Crystal record: In5GaAs3PSb2 (P1)

In5GaAs3PSb2 was built from In5GaP4Sb2 (C222; itself made from InP by substitution) by replacing 75% of the P by As in an ordered pattern.

We optimised the atoms and lattice with plane-wave r2SCAN. For comparison we relaxed it with the hybrid HSE06 and PBEsol.

Computing times, on virtual CPUs of a shared AMD EPYC server
Method | k-points | One run
r2SCAN | 4×4×4 | 2.4 min on 1 CPU
PBEsol | 4×4×4 | 1.8 min on 1 CPU
HSE06 | 3×3×3 | 1.8 min on 2 CPUs
HISS | 3×3×3 | 1.9 min on 2 CPUs
One run is the wall time to compute the 12-atom cell from scratch, at fixed geometry with those k-points, plus any analysis of its bands, orbitals and charges, which differs between methods. Semilocal runs correct the energies, forces and stresses of HSE06 and HISS for a coarse k-mesh, and a single run's time leaves them out.

Spin-orbit coupling is left out of the properties listed below, though the crystal holds Sb. The formation energy's elemental references include orthorhombic P. The HSE06 k-mesh is coarse, which can put its gap about 0.1 eV off.

The crystal is triclinic (P1). Its primitive cell in fractional coordinates:
a, b, c = 9.716, 9.709, 6.151 Å; α, β, γ = 90.08°, 89.96°, 143.08°
As 0.8361 0.6869 0.7372
As 0.3133 0.1665 0.2636
As 0.6857 0.8363 0.263
P 0.1643 0.3137 0.7374
Ga 0.0029 0.007 0.5056
In 0.8502 0.1573 0.9931
In 0.3382 0.6503 0.5053
In 0.4949 0.4977 0.9949
In 0.6581 0.342 0.4971
In 0.1554 0.8449 0.0034
Sb 0.4995 0.9991 0.7553
Sb 0.0013 0.4984 0.2439

Band gap (eV): r2SCAN gives 0.05, HSE06 gives 0.33, PBEsol gives 0.00
Formation energy (eV/atom): r2SCAN gives −0.308, HSE06 gives −0.288, PBEsol gives −0.140
Volume per atom (Å³): r2SCAN gives 29.05, HSE06 gives 29.03, PBEsol gives 28.70
Bulk modulus (GPa): PBEsol gives 54

The r2SCAN gap is so narrow that the bands may be crossed or inverted. The hybrid HISS in a DFT program disagrees on the band gap, giving 0.75 eV.

At 0 K, r2SCAN finds no imaginary vibration at the zone centre.